Mg2Cd2ZnSe5 (Cm)

This crystal was built from Mg2Cd2ZnS5 (Cm; itself made from CdS by substitution) by replacing S by Se.

How was it computed?
PBEsol: plane-wave DFT (VASP), gave the structure
HSE06: hybrid DFT (VASP), at the PBEsol geometry
MACE-MPA-0: machine-learned potential, relaxed for itself
r2SCAN: meta-GGA DFT (VASP), at the PBEsol geometry

Computing times, on virtual CPUs of a shared Intel Xeon server
Method | k-points | One run
PBEsol (VASP) | 6×4×3 | 4.3 min on 1 CPU
r2SCAN (VASP) | 6×4×3 | 9.2 min on 2 CPUs
B1WC (VASP) | 4×2×2 | 2.8 min on 8 CPUs
HSE06 (VASP) | 4×2×2 | 3.9 min on 8 CPUs
MACE-MPA-0 | n/a | under 1 s on 1 CPU
One run is the wall time to compute the 10-atom cell from scratch, at fixed geometry with those k-points, plus any analysis of its bands, orbitals and charges, which differs between methods.

What does the calculation predict?
Property | Method and value
Band gap (eV) | PBEsol gives 1.30, HSE06 gives 2.43, r2SCAN gives 1.97
Formation energy (eV/atom) | PBEsol gives −0.835, MACE-MPA-0 gives −0.895
Volume per atom (Å³) | PBEsol gives 26.17, MACE-MPA-0 gives 27.58
Bulk modulus (GPa) | MACE-MPA-0 gives 45
Harmonic-mean electron mass (m_e) | PBEsol gives 0.122, r2SCAN gives 0.159
Harmonic-mean hole mass (m_e) | PBEsol gives 0.32, r2SCAN gives 0.41

In PBEsol the gap is direct; the valence edge is mainly Se p; the conduction edge is mainly Se s and Cd s.

What is known of its stability?
At 0 K, MACE-MPA-0 finds no imaginary vibration in a supercell of 80 atoms.

Where are the atoms?
The crystal is monoclinic (Cm). Its primitive cell in extended XYZ format, in Å:
10
Lattice="0 -4.1941 0 6.9518 2.0971 0.0035 1.9004 2.0971 8.9765" pbc="T T T"
Mg 3.16 -2.097 1.864
Mg 5.663 2.097 7.188
Se 7.082 2.097 5.047
Se 0.657 -2.097 1.326
Se 3.159 -2.097 6.556
Se 3.743 0 3.226
Se 6.22 0 8.551
Zn 2.554 0 5.369
Cd 1.884 -2.097 8.866
Cd 6.35 0 3.636

Mg has 4 Se at 2.56 to 2.58 Å; Zn has 4 Se at 2.45 to 2.48 Å; Cd has 4 Se at 2.63 to 2.64 Å.